Relaxed structures: V2Al3

In V2Al3, a fraction x of the Al atoms was replaced by Zn. Every composition used one cell of 10 atoms with 6 of these sites, and the atoms and the lattice relaxed.

V2Al3 (P-1), relaxed in PBEsol:
{"group": "P-1", "cell": {"a": 3.349, "b": 4.869, "c": 4.943, "alpha": 81.82, "beta": 70.2, "gamma": 69.91}, "sites": [["Al", "1a", 0, 0, 0], ["Al", "2i", 0.184, 0.4098, 0.2222], ["V", "2i", 0.3881, 0.8343, 0.3894]]}

V2Al3 (P-1), relaxed in r2SCAN:
{"group": "P-1", "cell": {"a": 3.38, "b": 4.874, "c": 4.937, "alpha": 81.75, "beta": 69.99, "gamma": 69.74}, "sites": [["Al", "1a", 0, 0, 0], ["Al", "2i", 0.1855, 0.4088, 0.2201], ["V", "2i", 0.3894, 0.8334, 0.3879]]}

V2Al3 (P-1), relaxed in HSE06:
{"group": "P-1", "cell": {"a": 3.364, "b": 4.868, "c": 4.932, "alpha": 81.72, "beta": 70.08, "gamma": 69.79}, "sites": [["Al", "1a", 0, 0, 0], ["Al", "2i", 0.1838, 0.4093, 0.223], ["V", "2i", 0.3877, 0.8382, 0.3867]]}

V2Al3 (P-1), relaxed in HISS:
{"group": "P-1", "cell": {"a": 3.355, "b": 4.845, "c": 4.909, "alpha": 81.77, "beta": 70.04, "gamma": 69.75}, "sites": [["Al", "1a", 0, 0, 0], ["Al", "2i", 0.1843, 0.4085, 0.2229], ["V", "2i", 0.3878, 0.8384, 0.3862]]}

V2Al2Zn (P-1), relaxed in PBEsol:
{"group": "P-1", "cell": {"a": 3.247, "b": 4.84, "c": 5.014, "alpha": 83.04, "beta": 71.11, "gamma": 70.41}, "sites": [["Al", "2i", 0.1904, 0.4028, 0.2164], ["V", "2i", 0.3848, 0.8289, 0.4012], ["Zn", "1a", 0, 0, 0]]}

V2Al2Zn (P-1), relaxed in r2SCAN:
{"group": "P-1", "cell": {"a": 3.259, "b": 4.845, "c": 5.043, "alpha": 82.89, "beta": 71.16, "gamma": 70.36}, "sites": [["Al", "2i", 0.1915, 0.4022, 0.2148], ["V", "2i", 0.386, 0.8271, 0.4008], ["Zn", "1a", 0, 0, 0]]}

V2Al2Zn (started in P-1), relaxed in HISS (doubtful: it relaxed to a cell whose proportions differ from the given one's by over 8%):
{"group": "C2/m", "cell": {"a": 9.175, "b": 3.065, "c": 6.711, "beta": 131.61}, "sites": [["Al", "4i", 0.1857, 0, 0.7792], ["V", "4i", 0.1173, 0.5, 0.403], ["Zn", "2a", 0, 0, 0]]}

V2AlZn2 (P1), relaxed in PBEsol:
10
Lattice="4.5181 -1.4973 0.0436 0.1876 1.5016 5.0771 -0.0037 -6.0004 -0.0018" pbc="T T T"
Al 1.865 -4.498 1.039
Al 1.866 -1.498 1.04
V 3.801 -5.999 2.148
V 3.803 -2.999 2.149
V 0.943 -2.997 3.001
V 0.945 0.003 3.002
Zn 2.838 -4.498 4.067
Zn 2.84 -1.498 4.068
Zn 4.657 -2.996 5.101
Zn 4.659 0.004 5.102

V2AlZn2 (P1), relaxed in r2SCAN:
10
Lattice="4.5259 -1.5106 0.0416 0.1851 1.5136 5.0954 -0.0017 -6.048 -0.0019" pbc="T T T"
Al 1.86 -4.535 1.033
Al 1.861 -1.511 1.033
V 3.801 -6.048 2.15
V 3.801 -3.024 2.151
V 0.952 -3.021 3.014
V 0.953 0.003 3.015
Zn 2.85 -4.534 4.09
Zn 2.851 -1.51 4.091
Zn 4.665 -3.021 5.118
Zn 4.665 0.003 5.119

V2AlZn2 (P1), relaxed in HSE06:
10
Lattice="4.5482 -1.4945 0.0575 0.2013 1.4932 5.215 0.0014 -5.9735 -0.0001" pbc="T T T"
Al 1.905 -4.481 1.118
Al 1.904 -1.494 1.118
V 3.856 -5.976 2.214
V 3.855 -2.989 2.214
V 0.933 -2.986 3.073
V 0.932 0 3.073
Zn 2.847 -4.481 4.165
Zn 2.846 -1.494 4.165
Zn 4.714 -2.988 5.248
Zn 4.713 -0.001 5.248

V2AlZn2 (P1), relaxed in HISS:
10
Lattice="4.4047 -1.4936 0.0948 0.2376 1.4961 5.3115 -0.0022 -5.9816 -0.001" pbc="T T T"
Al 1.822 -4.484 1.141
Al 1.823 -1.494 1.141
V 3.711 -5.98 2.273
V 3.712 -2.989 2.274
V 0.966 -2.99 3.142
V 0.967 0.001 3.143
Zn 2.811 -4.485 4.284
Zn 2.812 -1.494 4.285
Zn 4.61 -2.989 5.374
Zn 4.611 0.002 5.375

V4AlZn5 (P1), relaxed in r2SCAN:
10
Lattice="4.4071 -1.7362 0.2868 0.3461 1.4007 5.1373 0.2601 -6.1501 0.1484" pbc="T T T"
Zn 0.211 -3.389 0.385
Al 1.861 -1.36 0.835
Zn 2.038 -4.999 1.577
V 3.798 -2.991 2.064
V 3.889 -6.688 2.787
V 1.23 -2.868 2.875
V 1.082 -0.42 3.423
Zn 3.105 -4.531 4.075
Zn 3.033 -2.073 4.659
Zn 4.951 -6.185 5.256

V4AlZn5 (P1), relaxed in HISS:
10
Lattice="4.2714 -1.7097 0.2605 0.3127 1.4177 5.2862 0.2085 -6.1759 0.1412" pbc="T T T"
Zn 0.191 -3.387 0.393
Al 1.749 -1.358 0.902
Zn 1.948 -5.008 1.606
V 3.614 -2.954 2.091
V 3.759 -6.694 2.794
V 1.119 -2.855 2.96
V 1.087 -0.427 3.522
Zn 2.946 -4.523 4.165
Zn 2.94 -2.037 4.732
Zn 4.712 -6.182 5.345

V2Zn3 (P-1), spin-polarized, relaxed in PBEsol:
{"group": "P-1", "cell": {"a": 2.816, "b": 4.73, "c": 5.48, "alpha": 89.09, "beta": 75.14, "gamma": 72.69}, "sites": [["V", "2i", 0.1974, 0.1884, 0.4177], ["Zn", "1a", 0, 0, 0], ["Zn", "2i", 0.3967, 0.3995, 0.8072]]}

V2Zn3 (P-1), spin-polarized, relaxed in r2SCAN (doubtful):
{"group": "P-1", "cell": {"a": 2.852, "b": 4.739, "c": 5.509, "alpha": 89.3, "beta": 75.02, "gamma": 72.49}, "sites": [["V", "2i", 0.1943, 0.1941, 0.419], ["Zn", "1a", 0, 0, 0], ["Zn", "2i", 0.3963, 0.3965, 0.8108]]}

V2Zn3 (P-1), spin-polarized, relaxed in HISS (doubtful):
{"group": "P-1", "cell": {"a": 2.984, "b": 4.822, "c": 5.55, "alpha": 90.14, "beta": 105.58, "gamma": 108.02}, "sites": [["V", "2i", 0.1864, 0.7883, 0.5842], ["Zn", "1a", 0, 0, 0], ["Zn", "2i", 0.3978, 0.6127, 0.183]]}
